Tetragonal HfPd5In4 from first principles

The starting structure is a calculated one from the Alexandria database (agm003648823).

Our DFT code relaxed the cell in r2SCAN, with our DFT code's soft PAW datasets, plane waves to 500 eV, Gaussian smearing of 0.1 eV. A copy was also relaxed with PBEsol (our DFT code) and the machine-learned potential PET-OMat-S.

Computing times, on virtual CPUs of a shared AMD EPYC server
Method | k-points | One run
r2SCAN (our DFT code) | 10×10×2 | 78 s on 1 CPU
r2SCAN (VASP) | 10×10×2 | not given
PBEsol (our DFT code) | 10×10×2 | 49 s on 1 CPU
r2SCAN+D3(BJ)-ATM+SOC (our DFT code) | 10×10×2 | 83 s on 2 CPUs
HSE06 (our DFT code) | 10×10×2 | 45 s on 8 CPUs
HSE12s (our DFT code) | 10×10×2 | 49 s on 8 CPUs
PET-OMat-S | n/a | under 1 s on 1 CPU
One run is the wall time to compute the 10-atom cell from scratch, at fixed geometry with those k-points, plus any analysis of its bands, orbitals and charges, which differs between methods.

The density of states is a broadened average over interpolated bands, and can be 20% or more from the value at the Fermi level itself.

The crystal is tetragonal, P4/mmm (No. 123), with a = 3.329 Å, c = 15.986 Å. Its sites are Pd 1d (1/2, 1/2, 1/2), 2h (1/2, 1/2, 0.0930), 2h (1/2, 1/2, 0.3023); In 2g (0, 0, 0.2005), 2g (0, 0, 0.4004); Hf 1a (0, 0, 0).

Property | Method and value
Formation energy (eV/atom) | r2SCAN gives −0.605, PBEsol gives −0.571, PET-OMat-S gives −0.552
Volume per atom (Å³) | r2SCAN gives 17.72, PBEsol gives 17.39, PET-OMat-S gives 18.27
Bulk modulus (GPa) | PBEsol gives 135, PET-OMat-S gives 105
Density of states at E_F (states/eV per atom) | r2SCAN gives 0.33, PBEsol gives 0.36
Shear modulus (GPa) | PBEsol gives 36, PET-OMat-S gives 30
Debye temperature from elasticity (K) | PBEsol gives 233, PET-OMat-S gives 215
Highest phonon at Γ (cm⁻¹) | PBEsol gives 164, PET-OMat-S gives 150

It has no band gap in r2SCAN. It has none in HSE06 or HSE12s either.

At 0 K, PBEsol finds no imaginary vibration at the zone centre.